Relaxed structures: LuAlSn

In LuAlSn, every Al atom was replaced by Ga or In. Each began in the structure of LuAlSn, and the atoms and the lattice relaxed within its symmetry.

LuInSn (Imma), held on the lattice of LuAlSn, relaxed in PBE (VASP):
{"group": "Imma", "cell": {"a": 5.419, "b": 6.254, "c": 8.027}, "sites": [["In", "4c", 0.25, 0.25, 0.25], ["Lu", "4e", 0, 0.25, 0.8814], ["Sn", "4b", 0, 0, 0.5]]}
